Relaxed structures: Hf3Al3C5

In Hf3Al3C5, every Hf atom was replaced by Zr or Nb. Each began in the structure of Hf3Al3C5, and the atoms and the lattice relaxed within its symmetry.

Nb3Al3C5 (P63/mmc), held on the lattice of Hf3Al3C5, relaxed in PBEsol:
{"group": "P6_3/mmc", "cell": {"a": 3.308, "c": 27.259}, "sites": [["Al", "2b", 0, 0, 0.25], ["Al", "4f", "1/3", "2/3", 0.1727], ["C", "2c", "1/3", "2/3", 0.25], ["C", "4e", 0, 0, 0.1463], ["C", "4f", "1/3", "2/3", 0.0467], ["Nb", "2a", 0, 0, 0], ["Nb", "4f", "1/3", "2/3", 0.5908]]}
